Relaxed structures: PtSeTe

Films of PtSeTe with (11-20) faces were cut to different thicknesses. Each has the bulk's composition, and bare surfaces. The in-plane lattice was held at the bulk's, and all atoms relaxed.

The (11-20) surface of PtSeTe (P3m1), 7.9 Å film, relaxed in PBE (GPAW):
12
Lattice="5.1836 0 0 0 6.8394 0 0 0 18.9098" pbc="T T F"
Te 1.003 1.136 6.343
Se 4.129 3.419 6.487
Pt 5.089 5.658 6.729
Pt 0.01 2.291 8.534
Te 1.467 4.5 8.497
Se 3.853 0.095 8.553
Te 1.467 1.08 10.412
Se 3.853 3.514 10.357
Pt 0.01 5.711 10.376
Pt 5.089 2.238 12.181
Se 4.129 6.839 12.423
Te 1.003 4.555 12.567
